Relaxed structures: Sc4GaC2Bi

Films of Sc4GaC2Bi with (11-20) faces were cut to different thicknesses. Each has the bulk's composition, and bare surfaces. The in-plane lattice was held at the bulk's, and all atoms relaxed.

Sc4GaC2Bi (P-6m2), relaxed in r2SCAN+D3(BJ):
{"group": "P-6m2", "cell": {"a": 3.371, "c": 14.4}, "sites": [["Bi", "1d", "1/3", "2/3", 0.5], ["C", "2i", "2/3", "1/3", 0.2468], ["Ga", "1a", 0, 0, 0], ["Sc", "2g", 0, 0, 0.3249], ["Sc", "2h", "1/3", "2/3", 0.1569]]}

The (11-20) surface of Sc4GaC2Bi (P-6m2), 5.0 Å film, relaxed in r2SCAN:
24
Lattice="14.4868 0 0 0 5.8706 0 0 0 16.3466" pbc="T T F"
Bi 7.243 1.51 6.051
Sc 4.678 3.134 6.519
Sc 9.808 3.134 6.519
Sc 2.275 0.725 6.619
Sc 12.212 0.725 6.619
C 3.59 4.927 6.684
C 10.896 4.927 6.684
Ga 0 2.432 6.918
Sc 4.861 0.093 8.173
Sc 9.625 0.093 8.173
C 3.597 1.991 8.173
C 10.889 1.991 8.173
Bi 7.243 3.787 8.173
Sc 2.292 3.902 8.173
Sc 12.194 3.902 8.173
Ga 0 5.79 8.173
Ga 0 2.432 9.428
Sc 2.275 0.725 9.727
Sc 12.212 0.725 9.727
C 3.59 4.927 9.662
C 10.896 4.927 9.662
Sc 4.678 3.134 9.827
Sc 9.808 3.134 9.827
Bi 7.243 1.51 10.295

The (11-20) surface of Sc4GaC2Bi (P-6m2), 5.0 Å film, relaxed in PBEsol:
24
Lattice="14.4804 0 0 0 5.7964 0 0 0 16.3466" pbc="T T F"
Bi 7.24 1.375 6.161
Sc 4.71 3.083 6.535
Sc 9.77 3.083 6.535
Sc 2.299 0.744 6.636
Sc 12.181 0.744 6.636
C 3.599 4.867 6.694
C 10.882 4.867 6.694
Ga 0 2.464 6.911
Sc 4.874 0.09 8.173
Sc 9.606 0.09 8.173
C 3.605 1.965 8.173
C 10.875 1.965 8.173
Bi 7.24 3.804 8.173
Sc 2.328 3.861 8.173
Sc 12.153 3.861 8.173
Ga 0 5.674 8.173
Ga 0 2.464 9.435
Sc 2.299 0.744 9.71
Sc 12.181 0.744 9.71
C 3.599 4.867 9.652
C 10.882 4.867 9.652
Sc 4.71 3.083 9.811
Sc 9.77 3.083 9.811
Bi 7.24 1.375 10.185

The (11-20) surface of Sc4GaC2Bi (P-6m2), 5.0 Å film, relaxed in r2SCAN+D3(BJ):
24
Lattice="14.4002 0 0 0 5.8388 0 0 0 16.3466" pbc="T T F"
Bi 7.2 1.45 6.065
Sc 4.667 3.116 6.514
Sc 9.733 3.116 6.514
Sc 2.267 0.732 6.617
Sc 12.133 0.732 6.617
C 3.577 4.904 6.681
C 10.823 4.904 6.681
Ga 0 2.442 6.917
Sc 4.852 0.095 8.173
Sc 9.548 0.095 8.173
C 3.587 1.982 8.173
C 10.813 1.982 8.173
Bi 7.2 3.756 8.173
Sc 2.289 3.884 8.173
Sc 12.111 3.884 8.173
Ga 0 5.754 8.173
Ga 0 2.442 9.429
Sc 2.267 0.732 9.729
Sc 12.133 0.732 9.729
C 3.577 4.904 9.666
C 10.823 4.904 9.666
Sc 4.667 3.116 9.833
Sc 9.733 3.116 9.833
Bi 7.2 1.45 10.282

The (11-20) surface of Sc4GaC2Bi (P-6m2), 6.7 Å film, relaxed in r2SCAN:
32
Lattice="14.4868 0 0 0 5.8706 0 0 0 18.0198" pbc="T T F"
Bi 7.243 1.468 5.982
Sc 4.738 3.186 6.51
Sc 9.749 3.186 6.51
Sc 2.369 0.793 6.604
Sc 12.118 0.793 6.604
C 3.57 4.944 6.83
C 10.916 4.944 6.83
Ga 0 2.275 7.577
Ga 0 5.585 7.898
C 3.662 1.982 7.953
C 10.825 1.982 7.953
Bi 7.243 3.868 7.963
Sc 4.943 0.149 8.057
Sc 9.544 0.149 8.057
Sc 2.37 3.873 8.284
Sc 12.117 3.873 8.284
Sc 2.37 0.938 9.735
Sc 12.117 0.938 9.735
Sc 4.943 3.085 9.963
Sc 9.544 3.085 9.963
Bi 7.243 0.933 10.057
Ga 0 2.65 10.122
C 3.662 4.917 10.067
C 10.825 4.917 10.067
Ga 0 5.21 10.443
C 3.57 2.008 11.19
C 10.916 2.008 11.19
Sc 2.369 3.728 11.416
Sc 12.118 3.728 11.416
Sc 4.738 0.251 11.51
Sc 9.749 0.251 11.51
Bi 7.243 4.403 12.038

The (11-20) surface of Sc4GaC2Bi (P-6m2), 6.7 Å film, relaxed in PBEsol:
32
Lattice="14.4804 0 0 0 5.7964 0 0 0 18.0198" pbc="T T F"
Bi 7.24 1.319 6.209
Sc 4.711 3.119 6.545
Sc 9.769 3.119 6.545
Sc 2.352 0.795 6.627
Sc 12.129 0.795 6.627
C 3.558 4.877 6.844
C 10.922 4.877 6.844
Ga 0 2.275 7.551
Bi 7.24 3.964 7.849
Ga 0 5.524 7.918
C 3.628 1.962 7.992
C 10.852 1.962 7.992
Sc 4.868 0.121 8.146
Sc 9.612 0.121 8.146
Sc 2.327 3.838 8.284
Sc 12.153 3.838 8.284
Sc 2.327 0.94 9.736
Sc 12.153 0.94 9.736
Sc 4.868 3.02 9.874
Sc 9.612 3.02 9.874
C 3.628 4.86 10.028
C 10.852 4.86 10.028
Ga 0 2.626 10.102
Bi 7.24 1.065 10.171
Ga 0 5.174 10.469
C 3.558 1.979 11.176
C 10.922 1.979 11.176
Sc 2.352 3.693 11.393
Sc 12.129 3.693 11.393
Sc 4.711 0.221 11.474
Sc 9.769 0.221 11.474
Bi 7.24 4.217 11.811

The (11-20) surface of Sc4GaC2Bi (P-6m2), 6.7 Å film, relaxed in r2SCAN+D3(BJ):
32
Lattice="14.4002 0 0 0 5.8388 0 0 0 18.0198" pbc="T T F"
Bi 7.2 1.429 5.997
Sc 4.71 3.165 6.505
Sc 9.691 3.165 6.505
Sc 2.346 0.796 6.601
Sc 12.054 0.796 6.601
C 3.545 4.918 6.824
C 10.855 4.918 6.824
Ga 0 2.277 7.563
Ga 0 5.566 7.917
C 3.641 1.973 7.96
C 10.76 1.973 7.96
Bi 7.2 3.838 7.964
Sc 4.914 0.145 8.063
Sc 9.486 0.145 8.063
Sc 2.351 3.857 8.287
Sc 12.049 3.857 8.287
Sc 2.351 0.938 9.733
Sc 12.049 0.938 9.733
Sc 4.914 3.064 9.957
Sc 9.486 3.064 9.957
Bi 7.2 0.919 10.056
Ga 0 2.647 10.103
C 3.641 4.893 10.06
C 10.76 4.893 10.06
Ga 0 5.197 10.457
C 3.545 1.998 11.196
C 10.855 1.998 11.196
Sc 2.346 3.715 11.419
Sc 12.054 3.715 11.419
Sc 4.71 0.245 11.515
Sc 9.691 0.245 11.515
Bi 7.2 4.349 12.023

The (11-20) surface of Sc4GaC2Bi (P-6m2), 8.4 Å film, relaxed in r2SCAN:
40
Lattice="14.4868 0 0 0 5.8706 0 0 0 19.6931" pbc="T T F"
Bi 7.243 1.211 6.358
Sc 4.67 3.12 6.515
Sc 9.817 3.12 6.515
Sc 2.243 0.76 6.696
Sc 12.244 0.76 6.696
C 3.516 4.91 6.672
C 10.971 4.91 6.672
Ga 0 2.217 7.593
Bi 7.243 4.052 7.765
Sc 4.764 0.047 8.123
Sc 9.722 0.047 8.123
C 3.603 1.992 8.063
C 10.884 1.992 8.063
Sc 2.327 3.912 8.198
Sc 12.16 3.912 8.198
Ga 0 5.662 8.454
Sc 2.275 1.046 9.847
Sc 12.212 1.046 9.847
Bi 7.243 1.168 9.847
Sc 4.747 3.006 9.847
Sc 9.74 3.006 9.847
Ga 0 3.244 9.847
C 3.648 4.933 9.847
C 10.839 4.933 9.847
Ga 0 5.662 11.239
Sc 2.327 3.912 11.495
Sc 12.16 3.912 11.495
Sc 4.764 0.047 11.571
Sc 9.722 0.047 11.571
C 3.603 1.992 11.63
C 10.884 1.992 11.63
Bi 7.243 4.052 11.928
Ga 0 2.217 12.1
Sc 2.243 0.76 12.997
Sc 12.244 0.76 12.997
C 3.516 4.91 13.021
C 10.971 4.91 13.021
Sc 4.67 3.12 13.178
Sc 9.817 3.12 13.178
Bi 7.243 1.211 13.335

The (11-20) surface of Sc4GaC2Bi (P-6m2), 8.4 Å film, relaxed in PBEsol:
40
Lattice="14.4804 0 0 0 5.7964 0 0 0 19.6931" pbc="T T F"
Bi 7.24 1.164 6.417
Sc 4.682 3.067 6.553
Sc 9.798 3.067 6.553
Sc 2.263 0.766 6.711
Sc 12.217 0.766 6.711
C 3.526 4.85 6.7
C 10.955 4.85 6.7
Ga 0 2.235 7.549
Bi 7.24 3.982 7.84
Sc 4.767 0.047 8.147
Sc 9.713 0.047 8.147
C 3.592 1.965 8.079
C 10.888 1.965 8.079
Sc 2.337 3.875 8.218
Sc 12.144 3.875 8.218
Ga 0 5.603 8.456
Sc 2.3 1.033 9.847
Sc 12.18 1.033 9.847
Bi 7.24 1.129 9.847
Sc 4.746 2.963 9.847
Sc 9.734 2.963 9.847
Ga 0 3.145 9.847
C 3.633 4.876 9.847
C 10.847 4.876 9.847
Ga 0 5.603 11.237
Sc 4.767 0.047 11.546
Sc 9.713 0.047 11.546
Sc 2.337 3.875 11.475
Sc 12.144 3.875 11.475
C 3.592 1.965 11.615
C 10.888 1.965 11.615
Bi 7.24 3.982 11.853
Ga 0 2.235 12.144
Sc 2.263 0.766 12.982
Sc 12.217 0.766 12.982
C 3.526 4.85 12.993
C 10.955 4.85 12.993
Sc 4.682 3.067 13.14
Sc 9.798 3.067 13.14
Bi 7.24 1.164 13.276

The (11-20) surface of Sc4GaC2Bi (P-6m2), 8.4 Å film, relaxed in r2SCAN+D3(BJ):
40
Lattice="14.4002 0 0 0 5.8388 0 0 0 19.6931" pbc="T T F"
Bi 7.2 1.187 6.364
Sc 4.649 3.098 6.514
Sc 9.752 3.098 6.514
Sc 2.227 0.762 6.696
Sc 12.173 0.762 6.696
C 3.497 4.885 6.67
C 10.903 4.885 6.67
Ga 0 2.214 7.598
Bi 7.2 4.013 7.793
Sc 4.744 0.048 8.125
Sc 9.656 0.048 8.125
C 3.584 1.983 8.067
C 10.816 1.983 8.067
Sc 2.314 3.895 8.201
Sc 12.087 3.895 8.201
Ga 0 5.636 8.458
Sc 2.263 1.044 9.847
Sc 12.137 1.044 9.847
Bi 7.2 1.142 9.847
Sc 4.73 2.992 9.847
Sc 9.67 2.992 9.847
Ga 0 3.228 9.847
C 3.628 4.91 9.847
C 10.772 4.91 9.847
Ga 0 5.636 11.235
Sc 2.314 3.895 11.492
Sc 12.087 3.895 11.492
Sc 4.744 0.048 11.568
Sc 9.656 0.048 11.568
C 3.584 1.983 11.626
C 10.816 1.983 11.626
Bi 7.2 4.013 11.9
Ga 0 2.214 12.095
Sc 2.227 0.762 12.997
Sc 12.173 0.762 12.997
C 3.497 4.885 13.023
C 10.903 4.885 13.023
Sc 4.649 3.098 13.18
Sc 9.752 3.098 13.18
Bi 7.2 1.187 13.329
